Relaxed structures: WO3

A uniaxial stress strained WO3 along [100]. Positive strain is tensile. The atoms and the rest of the lattice relaxed, so that the only stress is the imposed one.

WO3 (Pbcn), -1% uniaxial strain along [100], relaxed in HSE06:
{"group": "Pbcn", "cell": {"a": 7.493, "b": 7.769, "c": 7.618}, "sites": [["O", "8d", 0.0015, 0.2426, 0.5096], ["O", "8d", 0.2385, 0.2465, 0.2574], ["O", "8d", 0.2445, 0.4965, 0.0101], ["W", "8d", 0.2381, 0.2207, 0.026]]}

WO3 (Pbcn), -1% uniaxial strain along [100], relaxed in PBEsol:
{"group": "Pbcn", "cell": {"a": 7.489, "b": 7.737, "c": 7.612}, "sites": [["O", "8d", 0.0018, 0.2355, 0.5199], ["O", "8d", 0.2286, 0.2463, 0.2579], ["O", "8d", 0.2363, 0.4946, 0.0087], ["W", "8d", 0.24, 0.2224, 0.0236]]}

WO3 (Pbcn), -1% uniaxial strain along [100], relaxed in r2SCAN:
{"group": "Pbcn", "cell": {"a": 7.453, "b": 7.716, "c": 7.507}, "sites": [["O", "8d", 0.003, 0.2192, 0.5348], ["O", "8d", 0.2137, 0.2436, 0.2557], ["O", "8d", 0.2207, 0.4949, 0.0052], ["W", "8d", 0.2338, 0.2189, 0.0177]]}

WO3 (Pbcn), -0.5% uniaxial strain along [100], relaxed in HSE06:
{"group": "Pbcn", "cell": {"a": 7.531, "b": 7.741, "c": 7.611}, "sites": [["O", "8d", 0.0025, 0.2471, 0.9949], ["O", "8d", 0.2443, 0.4965, 0.0089], ["O", "8d", 0.2466, 0.2472, 0.2568], ["W", "8d", 0.2348, 0.2772, 0.525]]}

WO3 (Pbcn), -0.5% uniaxial strain along [100], relaxed in PBEsol (doubtful: the cells may differ in a second way, such as a distortion that only some of them made, so their differences needn't come from the stated change):
{"group": "Pbcn", "cell": {"a": 7.527, "b": 7.753, "c": 7.571}, "sites": [["O", "8d", 0.0033, 0.2458, 0.9779], ["O", "8d", 0.229, 0.2474, 0.2567], ["O", "8d", 0.2432, 0.4947, 0.0074], ["W", "8d", 0.2373, 0.2771, 0.5215]]}

WO3 (Pbcn), -0.5% uniaxial strain along [100], relaxed in r2SCAN:
{"group": "Pbcn", "cell": {"a": 7.49, "b": 7.788, "c": 7.559}, "sites": [["O", "8d", 0.003, 0.2462, 0.9694], ["O", "8d", 0.2204, 0.2464, 0.2569], ["O", "8d", 0.2433, 0.4954, 0.0084], ["W", "8d", 0.2383, 0.2792, 0.5243]]}

WO3 (Pbcn), +0.5% uniaxial strain along [100], relaxed in HSE06:
{"group": "Pbcn", "cell": {"a": 7.607, "b": 7.71, "c": 7.527}, "sites": [["O", "8d", 0.0032, 0.2437, 0.0142], ["O", "8d", 0.2341, 0.2477, 0.7538], ["O", "8d", 0.2478, 0.4964, 0.5034], ["W", "8d", 0.2277, 0.223, 0.5159]]}

WO3 (Pbcn), +0.5% uniaxial strain along [100], relaxed in PBEsol:
{"group": "Pbcn", "cell": {"a": 7.603, "b": 7.673, "c": 7.516}, "sites": [["O", "8d", 0.0045, 0.2425, 0.0289], ["O", "8d", 0.22, 0.2479, 0.7538], ["O", "8d", 0.2456, 0.495, 0.5014], ["W", "8d", 0.2271, 0.2261, 0.5129]]}

WO3 (Pbcn), +0.5% uniaxial strain along [100], relaxed in r2SCAN:
{"group": "Pbcn", "cell": {"a": 7.566, "b": 7.682, "c": 7.459}, "sites": [["O", "8d", 0.0041, 0.224, 0.0362], ["O", "8d", 0.2131, 0.2452, 0.7531], ["O", "8d", 0.2277, 0.4953, 0.5009], ["W", "8d", 0.2268, 0.2215, 0.5107]]}

WO3 (Pbcn), +1% uniaxial strain along [100], relaxed in HSE06:
{"group": "Pbcn", "cell": {"a": 7.644, "b": 7.69, "c": 7.477}, "sites": [["O", "8d", 0.0035, 0.2454, 0.0235], ["O", "8d", 0.2255, 0.2484, 0.7525], ["O", "8d", 0.2499, 0.0038, 0.0012], ["W", "8d", 0.2243, 0.224, 0.5108]]}

WO3 (Pbcn), +1% uniaxial strain along [100], relaxed in PBEsol:
{"group": "Pbcn", "cell": {"a": 7.641, "b": 7.639, "c": 7.513}, "sites": [["O", "8d", 0.0048, 0.2463, 0.4707], ["O", "8d", 0.2195, 0.2486, 0.7469], ["O", "8d", 0.2496, 0.4953, 0.9999], ["W", "8d", 0.2246, 0.2288, 0.988]]}

WO3 (Pbcn), +1% uniaxial strain along [100], relaxed in r2SCAN:
{"group": "Pbcn", "cell": {"a": 7.603, "b": 7.682, "c": 7.457}, "sites": [["O", "8d", 0.0043, 0.2456, 0.039], ["O", "8d", 0.2103, 0.2483, 0.7529], ["O", "8d", 0.2498, 0.4952, 0.5005], ["W", "8d", 0.2235, 0.2249, 0.5108]]}

WO3 (Pbcn), +1% uniaxial strain along [100], other dimensions held, relaxed in HSE06:
{"group": "Pbcn", "cell": {"a": 7.644, "b": 7.724, "c": 7.548}, "sites": [["O", "8d", 0.0028, 0.2457, 0.0094], ["O", "8d", 0.2388, 0.248, 0.7533], ["O", "8d", 0.2499, 0.003, 0.0029], ["W", "8d", 0.2271, 0.2235, 0.516]]}

WO3 (Pbcn), +1% uniaxial strain along [100], other dimensions held, relaxed in PBEsol:
{"group": "Pbcn", "cell": {"a": 7.641, "b": 7.699, "c": 7.516}, "sites": [["O", "8d", 0.0045, 0.2451, 0.0236], ["O", "8d", 0.2255, 0.2484, 0.7531], ["O", "8d", 0.2487, 0.4952, 0.5012], ["W", "8d", 0.2266, 0.2256, 0.511]]}

WO3 (Pbcn), +1% uniaxial strain along [100], other dimensions held, relaxed in r2SCAN:
{"group": "Pbcn", "cell": {"a": 7.603, "b": 7.686, "c": 7.462}, "sites": [["O", "8d", 0.0041, 0.2283, 0.0348], ["O", "8d", 0.2146, 0.2461, 0.7527], ["O", "8d", 0.2324, 0.4955, 0.5004], ["W", "8d", 0.2255, 0.2225, 0.5099]]}
